Monoclinic Hf2WCr2Mo from first principles

Hf2WCr2Mo was built from Zr2WMo3 (R-3m) by replacing 66.7% of the Mo by Cr in an ordered pattern, then replacing Zr by Hf.

Method
We optimised the atoms and lattice with plane-wave r2SCAN in VASP, keeping the symmetry. We then ran RPA@r2SCAN (VASP) on the result. For comparison we relaxed it with the machine-learned potential MACE-MPA-0 and OFR2 (VASP).

Computing times, on virtual CPUs of a shared Intel Xeon server
Method | k-points | One run
r2SCAN (VASP) | 9×9×9 | not given
r2SCAN (GPAW) | 9×9×9 | 6 min on 8 CPUs
revTPSS (VASP) | 9×9×9 | not given
OFR2 (VASP) | 9×9×9 | not given
RPA@r2SCAN (VASP) | n/a | not given
MACE-MPA-0 | n/a | under 1 s on 1 CPU
One run is the wall time to compute the 6-atom cell from scratch, at fixed geometry with those k-points, plus any analysis of its bands, orbitals and charges, which differs between methods. The RPA's time for a cell covers about twenty starts of its program, on the primitive cell and several k-meshes, which count as one run.

The properties listed below are for a state with no moment on Cr. The RPA's numerical error is about 5 meV per atom in a crystal with a clear gap and 15 in one without, or at times three times that, so it doesn't resolve smaller differences. Its formation energies count from magnetic elements whose own energies can be 0.1 to 0.2 eV per atom off. OFR2 is an orbital-free form of r2SCAN, made for metals, which takes the density's Laplacian in place of the kinetic energy density. The density of states is a broadened average over interpolated bands, and can be 20% or more from the value at the Fermi level itself.

Structure
data_Hf2WCr2Mo
_symmetry_space_group_name_H-M 'C2/m'
_symmetry_Int_Tables_number 12
_cell_length_a 8.95
_cell_length_b 5.115
_cell_length_c 5.273
_cell_angle_alpha 90
_cell_angle_beta 125.79
_cell_angle_gamma 90
loop_
_atom_site_label
_atom_site_fract_x
_atom_site_fract_y
_atom_site_fract_z
Hf1 0.3773 0 0.1275
Cr1 0.25 0.25 0.5
Mo1 0 0 0.5
W1 0 0 0

Properties
Property | r2SCAN | RPA@r2SCAN | MACE-MPA-0 | OFR2
Formation energy (eV/atom) | −0.014 | −0.103 | −0.133 | −0.094
Volume per atom (Å³) | 16.31 | n/a | 16.58 | 16.06
Bulk modulus (GPa) | n/a | n/a | 203 | n/a
Density of states at E_F (states/eV per atom) | 0.51 | n/a | n/a | 0.54

It has no band gap in r2SCAN.

Stability
At 0 K, MACE-MPA-0 finds no imaginary vibration in a supercell of 48 atoms.